Relaxed structures: RuAl

One point defect at a time was put into RuAl: Ru vacancy; N interstitial. The perfect cell has 32 atoms. Its lattice was held, and the atoms relaxed.

A neutral Ru vacancy in RuAl (Pm-3m), 32-atom cell, relaxed in PBE (Quantum ESPRESSO):
{"group": "Fm-3m", "cell": {"a": 12.014}, "sites": [["Al", "32f", 0.125, 0.125, 0.375], ["Al", "32f", 0.1253, 0.1253, 0.1253], ["Ru", "4b", 0, 0, 0.5], ["Ru", "8c", 0.25, 0.25, 0.25], ["Ru", "24d", 0, 0.25, 0.25], ["Ru", "24e", 0, 0, 0.249]]}

A neutral N interstitial in RuAl (Pm-3m), 32-atom cell, relaxed in PBE (Quantum ESPRESSO):
{"group": "I4/mmm", "cell": {"a": 8.495, "c": 12.014}, "sites": [["Al", "4e", 0, 0, 0.121], ["Al", "4e", 0, 0, 0.3469], ["Al", "8g", 0, 0.5, 0.1235], ["Al", "16m", 0.2489, 0.2489, 0.126], ["N", "2b", 0, 0, 0.5], ["Ru", "8i", 0, 0.2536, 0], ["Ru", "8j", 0, 0.2474, 0.5], ["Ru", "16n", 0, 0.2543, 0.2481]]}
